Relaxed structures: InAl3B4As8

One point defect at a time was put into InAl3B4As8: As-on-B antisite (site 2 of 4); As vacancy (site 1 of 8); Al-on-As antisite (site 1 of 8). The perfect cell has 48 atoms. Its lattice was held, and the atoms relaxed.

InAl3B4As8 (Cm), relaxed in r2SCAN:
{"group": "Cm", "cell": {"a": 6.461, "b": 3.73, "c": 25.127, "beta": 94.92}, "sites": [["Al", "2a", 0.1287, 0, 0.386], ["Al", "2a", 0.2467, 0, 0.7404], ["Al", "2a", 0.4956, 0.5, 0.9868], ["As", "2a", 0.093, 0.5, 0.7794], ["As", "2a", 0.0959, 0, 0.2874], ["As", "2a", 0.214, 0, 0.6421], ["As", "2a", 0.2265, 0.5, 0.1793], ["As", "2a", 0.3419, 0, 0.0255], ["As", "2a", 0.3445, 0.5, 0.5337], ["As", "2a", 0.4627, 0.5, 0.8884], ["As", "2a", 0.475, 0, 0.4249], ["B", "2a", 0.0026, 0.5, 0.5079], ["B", "2a", 0.1207, 0.5, 0.8622], ["B", "2a", 0.2539, 0.5, 0.2613], ["B", "2a", 0.372, 0.5, 0.6161], ["In", "2a", 0.3763, 0, 0.1287]]}

InAl3B4As8 (Cm), relaxed in PBEsol:
{"group": "Cm", "cell": {"a": 6.405, "b": 3.698, "c": 25.191, "beta": 94.86}, "sites": [["Al", "2a", 0.0049, 0, 0.0143], ["Al", "2a", 0.2535, 0.5, 0.2605], ["Al", "2a", 0.3712, 0.5, 0.614], ["As", "2a", 0.0245, 0.5, 0.574], ["As", "2a", 0.0376, 0, 0.1124], ["As", "2a", 0.1554, 0, 0.4662], ["As", "2a", 0.1583, 0.5, 0.9743], ["As", "2a", 0.273, 0, 0.8197], ["As", "2a", 0.2863, 0.5, 0.3586], ["As", "2a", 0.4041, 0.5, 0.7125], ["As", "2a", 0.4068, 0, 0.2203], ["B", "2a", 0.128, 0, 0.384], ["B", "2a", 0.2459, 0, 0.738], ["B", "2a", 0.3794, 0, 0.1379], ["B", "2a", 0.4972, 0, 0.4914], ["In", "2a", 0.1237, 0.5, 0.8719]]}

A neutral As-on-B antisite (site 2 of 4) in InAl3B4As8 (Cm), 48-atom cell, relaxed in r2SCAN:
48
Lattice="-5.5954 -3.2305 0 -5.5954 3.2305 0 1.8651 -1.0768 -25.0341" pbc="T T T"
As -3.733 -2.155 -24.397
As -5.596 1.08 -24.397
As -1.864 1.076 -24.412
In -3.73 -2.156 -21.817
In -5.593 1.078 -21.817
In -1.866 1.077 -21.836
As -7.458 -0.007 -20.56
As -3.723 0.001 -20.56
As -0.007 0.004 -20.558
B -7.461 0.002 -18.512
B -3.732 0 -18.512
B 0 0 -18.512
As -5.587 -1.071 -17.861
As -1.866 -1.087 -17.861
As -3.74 2.159 -17.862
Al -1.865 -1.136 -15.4
Al -5.544 -1.047 -15.4
Al -3.782 2.183 -15.4
As -1.865 1.077 -14.585
As -3.73 -2.154 -14.373
As -5.595 1.077 -14.373
B -3.73 -2.154 -12.288
B -5.595 1.077 -12.288
As -1.866 1.077 -12.166
As -4.062 -0.192 -11.634
As 0.332 -0.192 -11.634
As -7.46 0.384 -11.634
B -3.795 -0.037 -9.593
B 0.065 -0.037 -9.594
B -7.46 0.075 -9.593
As -5.624 -1.094 -8.952
As -1.865 -1.043 -8.952
As -3.701 2.137 -8.953
Al -5.612 -1.087 -6.492
Al -1.865 -1.057 -6.492
Al -3.712 2.143 -6.492
As -3.73 -2.154 -5.534
As -5.595 1.077 -5.534
As -1.865 1.077 -5.487
B -3.73 -2.154 -3.457
B -5.595 1.076 -3.457
B -1.865 1.077 -3.426
As -7.459 0.004 -2.793
As -3.733 -0.003 -2.793
As 0.003 -0.002 -2.793
Al -7.457 0.006 -0.335
Al -3.734 -0.006 -0.335
Al -0.001 0.001 -0.335

A neutral As-on-B antisite (site 2 of 4) in InAl3B4As8 (Cm), 48-atom cell, relaxed in PBEsol:
48
Lattice="-5.5472 -3.2027 0 -5.5472 3.2027 0 1.8491 -1.0676 -25.1005" pbc="T T T"
As -3.697 -2.139 -24.455
As -5.543 1.069 -24.455
As -1.841 1.063 -24.483
In -3.703 -2.132 -21.89
In -5.552 1.07 -21.89
In -1.852 1.069 -21.924
As -7.401 -0.011 -20.593
As -3.691 0.01 -20.593
As -0.015 0.008 -20.591
B -7.399 0.003 -18.55
B -3.702 0.001 -18.55
B -0.001 0.001 -18.549
As -5.536 -1.058 -17.914
As -1.852 -1.082 -17.914
As -3.715 2.145 -17.914
Al -1.85 -1.155 -15.451
Al -5.472 -1.023 -15.451
Al -3.775 2.18 -15.451
As -1.85 1.068 -14.683
As -3.699 -2.135 -14.364
As -5.548 1.068 -14.364
B -3.699 -2.134 -12.291
B -5.549 1.068 -12.291
As -1.851 1.069 -12.253
As -4.022 -0.186 -11.638
As 0.32 -0.185 -11.639
As -7.398 0.373 -11.638
B -3.748 -0.028 -9.606
B 0.05 -0.029 -9.606
B -7.397 0.058 -9.606
As -5.576 -1.084 -8.983
As -1.849 -1.035 -8.983
As -3.671 2.119 -8.984
Al -5.564 -1.081 -6.522
Al -1.846 -1.046 -6.522
Al -3.675 2.122 -6.523
As -3.695 -2.137 -5.537
As -5.543 1.066 -5.537
As -1.846 1.066 -5.482
B -3.695 -2.136 -3.468
B -5.545 1.066 -3.468
B -1.846 1.066 -3.43
As -7.393 0.004 -2.82
As -3.7 -0.005 -2.82
As 0.005 -0.003 -2.82
Al -7.385 0.007 -0.364
Al -3.699 -0.013 -0.364
Al 0.002 -0.001 -0.364

A neutral As vacancy (site 1 of 8) in InAl3B4As8 (Cm), 48-atom cell, relaxed in r2SCAN:
47
Lattice="-5.5954 -3.2305 0 -5.5954 3.2305 0 1.8651 -1.0768 -25.0341" pbc="T T T"
As -3.731 -2.154 -24.42
As -1.865 1.077 -24.42
In -5.593 1.075 -22.431
In -3.73 -2.153 -21.76
In -1.866 1.076 -21.76
As 0.001 -0.202 -20.564
As -7.285 0.1 -20.564
As -3.906 0.101 -20.562
B -7.449 0.006 -18.513
B -3.74 0.006 -18.512
B 0.001 -0.013 -18.513
As -9.318 -1.073 -17.842
As -5.595 -1.086 -17.842
As -1.871 -1.073 -17.841
Al -9.321 -1.075 -15.369
Al -5.595 -1.082 -15.369
Al -1.869 -1.075 -15.369
As -3.73 -2.154 -14.388
As -5.595 1.077 -14.398
As -1.865 1.077 -14.388
B -3.73 -2.154 -12.308
B -5.595 1.077 -12.314
B -1.865 1.077 -12.308
As -7.46 0.001 -11.661
As -3.73 0 -11.661
As 0 -0.001 -11.661
B -7.46 0.001 -9.595
B -3.731 0 -9.595
B 0 -0.001 -9.595
As -5.595 -1.077 -8.941
As -1.865 -1.077 -8.937
As -3.73 2.154 -8.941
Al -5.596 -1.077 -6.474
Al -1.866 -1.076 -6.466
Al -3.731 2.154 -6.474
As -3.735 -2.156 -5.496
As -7.461 -2.149 -5.496
As -5.592 1.075 -5.497
B -3.719 -2.147 -3.418
B -5.608 1.084 -3.418
B -1.866 1.064 -3.418
As -7.461 0.009 -2.756
As -3.724 -0.004 -2.756
As -0.008 -0.004 -2.756
Al -3.393 -0.195 -0.296
Al -0.339 -0.195 -0.294
Al -7.461 0.391 -0.294

A neutral As vacancy (site 1 of 8) in InAl3B4As8 (Cm), 48-atom cell, relaxed in PBEsol:
47
Lattice="-5.5472 -3.2027 0 -5.5472 3.2027 0 1.8491 -1.0676 -25.1005" pbc="T T T"
As -3.698 -2.133 -24.451
As -1.851 1.066 -24.451
In -5.547 1.067 -22.766
In -3.697 -2.135 -21.78
In -1.849 1.067 -21.78
As 0.001 -0.318 -20.614
As -7.12 0.158 -20.614
As -3.974 0.159 -20.613
B -7.378 0.01 -18.562
B -3.716 0.01 -18.561
B 0.001 -0.021 -18.562
As -9.232 -1.06 -17.901
As -5.547 -1.083 -17.901
As -1.861 -1.061 -17.901
Al -9.237 -1.063 -15.422
Al -5.547 -1.077 -15.422
Al -1.857 -1.063 -15.422
As -3.698 -2.135 -14.399
As -5.547 1.068 -14.419
As -1.849 1.068 -14.399
B -3.698 -2.135 -12.326
B -5.547 1.068 -12.338
B -1.849 1.068 -12.326
As -7.395 0.001 -11.69
As -3.698 0 -11.69
As 0 -0.001 -11.69
B -7.395 0.001 -9.623
B -3.699 0.001 -9.623
B 0 -0.002 -9.623
As -5.547 -1.068 -8.979
As -1.849 -1.067 -8.975
As -3.698 2.135 -8.979
Al -5.547 -1.068 -6.505
Al -1.85 -1.067 -6.497
Al -3.698 2.135 -6.505
As -7.396 -2.13 -5.485
As -3.703 -2.137 -5.485
As -5.543 1.065 -5.486
B -3.69 -2.13 -3.41
B -5.556 1.073 -3.41
B -1.849 1.058 -3.41
As -7.396 0.005 -2.757
As -3.694 -0.002 -2.758
As -0.005 -0.002 -2.757
Al -3.346 -0.203 -0.288
Al -0.352 -0.2 -0.286
Al -7.399 0.404 -0.286

A neutral Al-on-As antisite (site 1 of 8) in InAl3B4As8 (Cm), 48-atom cell, relaxed in r2SCAN:
48
Lattice="-5.5954 -3.2305 0 -5.5954 3.2305 0 1.8651 -1.0768 -25.0341" pbc="T T T"
As -7.029 -1.817 -24.36
As -3.62 -2.558 -24.342
Al -0.88 -2.286 -24.307
In -5.622 1.091 -21.88
In -7.397 -2.14 -21.789
In -3.712 -2.2 -21.744
As -3.743 0.027 -20.561
As 0.01 -0.051 -20.453
As -7.407 0.001 -20.433
B -3.717 -0.004 -18.485
B -7.469 -0.021 -18.414
B 0.009 -0.006 -18.424
As -5.58 -1.084 -17.794
As -1.871 -1.079 -17.793
As -3.728 2.135 -17.784
Al -5.581 -1.074 -15.342
Al -1.869 -1.07 -15.342
Al -3.727 2.145 -15.335
As -3.725 -2.158 -14.377
As -7.45 -2.149 -14.378
As -5.598 1.08 -14.381
B -3.726 -2.151 -12.307
B -7.454 -2.147 -12.309
B -5.595 1.082 -12.311
As -5.592 -3.227 -11.67
As -7.454 0.007 -11.67
As -3.729 0.009 -11.675
B -5.591 -3.22 -9.615
B -7.458 0.008 -9.616
B -3.726 0.008 -9.621
As -9.315 -1.062 -8.976
As -5.588 -1.074 -8.976
As -1.872 -1.065 -8.979
Al -5.581 -1.078 -6.529
Al -1.891 -1.053 -6.534
Al -9.301 -1.046 -6.529
As -7.448 -2.138 -5.553
As -5.597 1.104 -5.647
As -3.728 -2.142 -5.513
B -5.595 1.105 -3.599
B -7.442 -2.136 -3.483
B -3.73 -2.144 -3.434
As -7.406 0.019 -2.856
As -3.757 0.056 -2.899
As -0.006 -0.023 -2.809
Al -6.844 0.255 -0.469
Al -4.117 0.484 -0.53
Al -5.753 2.705 -0.342

A neutral Al-on-As antisite (site 1 of 8) in InAl3B4As8 (Cm), 48-atom cell, relaxed in PBEsol:
48
Lattice="-5.5472 -3.2027 0 -5.5472 3.2027 0 1.8491 -1.0676 -25.1005" pbc="T T T"
As -3.59 -2.542 -24.393
Al -0.908 -2.254 -24.403
As -6.953 -1.814 -24.4
In -5.533 1.103 -22.005
In -3.658 -2.182 -21.805
In -7.33 -2.118 -21.842
As -3.719 0.032 -20.587
As 0.021 -0.06 -20.488
As -7.29 0.026 -20.478
B -7.396 -0.016 -18.458
B -3.685 -0.001 -18.517
B 0.014 -0.007 -18.461
As -5.53 -1.074 -17.841
As -1.853 -1.068 -17.843
As -3.689 2.12 -17.836
Al -5.531 -1.065 -15.384
Al -1.855 -1.059 -15.385
Al -3.692 2.127 -15.381
As -7.385 -2.13 -14.388
As -3.692 -2.14 -14.386
As -5.55 1.072 -14.395
B -7.39 -2.129 -12.325
B -3.694 -2.133 -12.323
B -5.546 1.073 -12.33
As -5.544 -3.2 -11.696
As -7.39 0.006 -11.697
As -3.697 0.008 -11.703
B -5.543 -3.195 -9.642
B -7.393 0.007 -9.644
B -3.695 0.007 -9.649
As -9.236 -1.056 -9.015
As -5.54 -1.066 -9.015
As -1.857 -1.058 -9.018
Al -5.531 -1.072 -6.563
Al -9.221 -1.04 -6.564
Al -1.883 -1.048 -6.569
As -7.383 -2.123 -5.556
As -5.553 1.093 -5.648
As -3.699 -2.129 -5.511
B -5.55 1.09 -3.601
B -7.378 -2.126 -3.494
B -3.701 -2.135 -3.44
As -7.354 0.009 -2.88
As -3.719 0.043 -2.928
As -0.008 -0.024 -2.821
Al -4.122 0.512 -0.572
Al -6.8 0.251 -0.49
Al -5.744 2.683 -0.343
